Relaxed structures: Nb6AlGa

In Nb6AlGa, every Ga atom was replaced by Sb, Au or Pb. Each began in the structure of Nb6AlGa, and the atoms and the lattice relaxed within its symmetry.

Nb6AlGa (Pm-3), relaxed in r2SCAN+SOC:
{"group": "Pm-3", "cell": {"a": 5.171}, "sites": [["Al", "1b", 0.5, 0.5, 0.5], ["Ga", "1a", 0, 0, 0], ["Nb", "6f", 0, 0.5, 0.2531]]}

Nb6AlSb (Pm-3), relaxed in r2SCAN:
{"group": "Pm-3", "cell": {"a": 5.237}, "sites": [["Al", "1b", 0.5, 0.5, 0.5], ["Nb", "6f", 0, 0.5, 0.2574], ["Sb", "1a", 0, 0, 0]]}

Nb6AlAu (Pm-3), relaxed in r2SCAN:
{"group": "Pm-3", "cell": {"a": 5.201}, "sites": [["Al", "1b", 0.5, 0.5, 0.5], ["Au", "1a", 0, 0, 0], ["Nb", "6f", 0, 0.5, 0.2508]]}

Nb6AlPb (Pm-3), relaxed in PBEsol:
{"group": "Pm-3", "cell": {"a": 5.228}, "sites": [["Al", "1b", 0.5, 0.5, 0.5], ["Nb", "6f", 0, 0.5, 0.2603], ["Pb", "1a", 0, 0, 0]]}

Nb6AlPb (Pm-3), relaxed in r2SCAN+SOC:
{"group": "Pm-3", "cell": {"a": 5.268}, "sites": [["Al", "1b", 0.5, 0.5, 0.5], ["Nb", "6f", 0, 0.5, 0.2604], ["Pb", "1a", 0, 0, 0]]}

Nb6AlSb (Pm-3), held on the lattice of Nb6AlGa, relaxed in r2SCAN:
{"group": "Pm-3", "cell": {"a": 5.171}, "sites": [["Al", "1b", 0.5, 0.5, 0.5], ["Nb", "6f", 0, 0.5, 0.2571], ["Sb", "1a", 0, 0, 0]]}

Nb6AlSb (Pm-3), held on the lattice of Nb6AlGa, relaxed in PBEsol:
{"group": "Pm-3", "cell": {"a": 5.131}, "sites": [["Al", "1b", 0.5, 0.5, 0.5], ["Nb", "6f", 0, 0.5, 0.2552], ["Sb", "1a", 0, 0, 0]]}
